Relaxed structures: BaMnPAs

Hydrostatic pressure was applied to BaMnPAs. The atoms and the lattice relaxed at each pressure.

BaMnPAs (I4/mmm), at 0.5 GPa, spin-polarized, relaxed in PBEsol (VASP):
{"group": "I4/mmm", "cell": {"a": 3.905, "c": 23.038}, "sites": [["As", "4c", 0, 0.5, 0], ["Ba", "4e", 0, 0, 0.1156], ["Mn", "4d", 0, 0.5, 0.25], ["P", "4e", 0, 0, 0.3052]]}

BaMnPAs (I4/mmm), at 1 GPa, spin-polarized, relaxed in PBEsol (VASP):
{"group": "I4/mmm", "cell": {"a": 3.892, "c": 22.99}, "sites": [["As", "4c", 0, 0.5, 0], ["Ba", "4e", 0, 0, 0.1157], ["Mn", "4d", 0, 0.5, 0.25], ["P", "4e", 0, 0, 0.3053]]}

BaMnPAs (I4/mmm), at 2 GPa, spin-polarized, relaxed in PBEsol (VASP):
{"group": "I4/mmm", "cell": {"a": 3.868, "c": 22.904}, "sites": [["As", "4c", 0, 0.5, 0], ["Ba", "4e", 0, 0, 0.1158], ["Mn", "4d", 0, 0.5, 0.25], ["P", "4e", 0, 0, 0.3055]]}
